Relaxed structures: CsRbTlSb

Films of CsRbTlSb with (100) faces were cut to different thicknesses. Each has the bulk's composition, and bare surfaces. Indices refer to the conventional cell of the ordered crystal (Imm2). The in-plane lattice was held at the bulk's, and all atoms relaxed.

CsRbTlSb (Imm2), relaxed in r2SCAN (VASP):
{"group": "Imm2", "cell": {"a": 4.669, "b": 6.299, "c": 11.944}, "sites": [["Cs", "2a", 0, 0, 0.998], ["Rb", "2b", 0, 0.5, 0.813], ["Sb", "2a", 0, 0, 0.5709], ["Tl", "2b", 0, 0.5, 0.2285]]}

The (100) surface of CsRbTlSb (Imm2), 4.6 Å film, relaxed in PBEsol (our DFT code):
8
Lattice="6.2063 0 0 0 11.6346 0 0 0 15.3078" pbc="T T F"
Cs 3.103 5.71 5.327
Tl 0 1.93 6.44
Rb 0 9.688 6.454
Sb 0 4.658 7.08
Sb 3.103 10.475 8.228
Rb 3.103 3.871 8.854
Tl 3.103 7.747 8.868
Cs 0 11.527 9.98

The (100) surface of CsRbTlSb (Imm2), 6.9 Å film, relaxed in PBEsol (our DFT code):
12
Lattice="6.2063 0 0 0 11.6346 0 0 0 17.6156" pbc="T T F"
Rb 0 8.403 5.48
Sb 3.103 9.859 6.297
Cs 3.103 5.845 6.38
Tl 0 3.86 7.262
Rb 3.103 1.462 8.808
Sb 0 6.446 8.808
Tl 3.103 8.772 8.808
Cs 0 10.793 8.808
Tl 0 3.86 10.354
Cs 3.103 5.845 11.236
Sb 3.103 9.859 11.319
Rb 0 8.403 12.136

The (100) surface of CsRbTlSb (Imm2), 6.9 Å film, relaxed in r2SCAN (VASP):
12
Lattice="6.2987 0 0 0 11.9475 0 0 0 17.6156" pbc="T T F"
Rb 0 8.574 5.635
Sb 3.149 10.182 6.265
Cs 3.149 5.997 6.395
Tl 0 3.806 7.213
Rb 3.149 1.584 8.808
Sb 0 6.338 8.808
Tl 3.149 9.244 8.808
Cs 0 11.368 8.808
Tl 0 3.806 10.402
Cs 3.149 5.997 11.221
Sb 3.149 10.182 11.35
Rb 0 8.574 11.98

The (100) surface of CsRbTlSb (Imm2), 9.2 Å film, relaxed in PBEsol (our DFT code):
16
Lattice="6.2063 0 0 0 11.6346 0 0 0 19.9234" pbc="T T F"
Rb 0 10.384 5.414
Cs 3.103 4.145 6.368
Tl 0 2.071 6.602
Sb 3.103 0.337 6.72
Tl 3.103 9.379 8.076
Sb 0 4.054 8.815
Cs 0 0.047 9.737
Rb 3.103 1.921 9.966
Rb 0 7.738 9.957
Cs 3.103 5.865 10.187
Sb 3.103 9.872 11.108
Tl 0 3.561 11.847
Sb 0 6.154 13.203
Tl 3.103 7.888 13.321
Cs 0 9.962 13.556
Rb 3.103 4.566 14.509

The (100) surface of CsRbTlSb (Imm2), 9.2 Å film, relaxed in r2SCAN (VASP):
16
Lattice="6.2987 0 0 0 11.9475 0 0 0 19.9234" pbc="T T F"
Rb 0 10.793 5.281
Cs 3.149 4.224 6.319
Tl 0 2.179 6.561
Sb 3.149 0.297 6.713
Tl 3.149 9.608 8.014
Sb 0 4.117 8.824
Cs 0 0.035 9.704
Rb 0 7.928 9.931
Rb 3.149 1.954 9.993
Cs 3.149 6.008 10.22
Sb 3.149 10.091 11.099
Tl 0 3.635 11.909
Sb 0 6.271 13.21
Tl 3.149 8.152 13.363
Cs 0 10.198 13.605
Rb 3.149 4.819 14.642
